Crystal record: Ba2Cu2STe2 (C2/m)

Ba2Cu2STe2 was built from Ba2Cu2SSe2 (C2/m) by replacing Se by Te.

How was it computed?
We optimised the atoms and lattice with plane-wave r2SCAN in our DFT code, keeping the symmetry. We then ran the hybrid HSE06 (our DFT code) on the result. For comparison we relaxed it with PBEsol (our DFT code) and the machine-learned potential PET-OMAD-S.

Computing times, on virtual CPUs of a shared AMD EPYC server
Method | k-points | One run
r2SCAN (our DFT code) | 6×6×4 | 56 s on 1 CPU
PBEsol (our DFT code) | 6×6×4 | 39 s on 1 CPU
MS2 (GPAW) | 6×6×4 | not given
HSE06 (our DFT code) | 4×4×2 | 70 s on 1 CPU
LC-ωPBE (our DFT code) | 4×4×2 | 1.8 min on 1 CPU
PET-OMAD-S | n/a | under 1 s on 1 CPU
One run is the wall time to compute the 7-atom cell from scratch, at fixed geometry with those k-points, plus any analysis of its bands, orbitals and charges, which differs between methods.

Spin-orbit coupling is left out of the properties listed below, though the crystal holds Te. The formation energy's elemental references include the S8 molecule.

Where are the atoms?
Monoclinic, C2/m (No. 12), with a = 12.837 Å, b = 4.367 Å, c = 8.100 Å, β = 121.1°
S 2a (0, 0, 0)
Cu 4i (0.2038, 0, 0.066)
Te 4i (0.1870, 0, 0.721)
Ba 4i (0.5426, 0, 0.292)

What does the calculation predict?
Property | r2SCAN | HSE06 | PBEsol | PET-OMAD-S
Band gap (eV) | 1.14 | 1.69 | 0.75 | n/a
Formation energy (eV/atom) | −1.305 | n/a | −1.131 | −1.103
Volume per atom (Å³) | 27.77 | n/a | 26.43 | 26.70
Bulk modulus (GPa) | n/a | n/a | 46 | 42
Harmonic-mean electron mass (m_e) | 0.496 | n/a | n/a | n/a
Harmonic-mean hole mass (m_e) | 0.63 | n/a | 0.52 | n/a

In r2SCAN the gap is nearly direct; the valence edge is mainly Te p and Cu d. LC-ωPBE typically makes a semiconductor's gap 4.5 eV too wide. The hybrid LC-ωPBE in our DFT code disagrees on the band gap, giving 6.07 eV.

What is known of its stability?
At 0 K, r2SCAN finds no imaginary vibration at the zone centre.